Relaxed structures: InAlPSb

Biaxial strain was applied to InAlPSb in the (11-20) plane. Positive strain is tensile. Indices refer to the conventional cell of the ordered crystal (P3m1). The atoms and the rest of the lattice relaxed, so that the only stress is the imposed one.

InAlPSb (P3m1), +0.75% biaxial strain in the (11-20) plane, relaxed in PBEsol (VASP):
{"group": "Cm", "cell": {"a": 7.413, "b": 4.226, "c": 7.019, "beta": 90.0}, "sites": [["Al", "2a", 0.1667, 0.5, 0.023], ["In", "2a", 0.0001, 0, 0.4807], ["P", "2a", 0.1682, 0.5, 0.3625], ["Sb", "2a", 0.4983, 0.5, 0.8839]]}

InAlPSb (P3m1), +1.5% biaxial strain in the (11-20) plane, relaxed in PBEsol (VASP):
{"group": "Cm", "cell": {"a": 7.468, "b": 4.205, "c": 7.071, "beta": 90.0}, "sites": [["Al", "2a", 0.1666, 0.5, 0.0234], ["In", "2a", 0.0004, 0, 0.4811], ["P", "2a", 0.1696, 0.5, 0.3618], ["Sb", "2a", 0.4967, 0.5, 0.8837]]}

InAlPSb (P3m1), +2.25% biaxial strain in the (11-20) plane, relaxed in PBEsol (VASP):
{"group": "Cm", "cell": {"a": 7.523, "b": 4.187, "c": 7.124, "beta": 90.0}, "sites": [["Al", "2a", 0.1666, 0.5, 0.0238], ["In", "2a", 0.0005, 0, 0.4814], ["P", "2a", 0.1708, 0.5, 0.3612], ["Sb", "2a", 0.4954, 0.5, 0.8835]]}

InAlPSb (P3m1), +2.25% biaxial strain in the (11-20) plane, other dimensions held, relaxed in PBEsol (VASP):
{"group": "Cm", "cell": {"a": 7.523, "b": 4.248, "c": 7.124, "beta": 90.0}, "sites": [["Al", "2a", 0.1667, 0.5, 0.0233], ["In", "2a", 0.0003, 0, 0.4808], ["P", "2a", 0.1692, 0.5, 0.3615], ["Sb", "2a", 0.4972, 0.5, 0.8843]]}
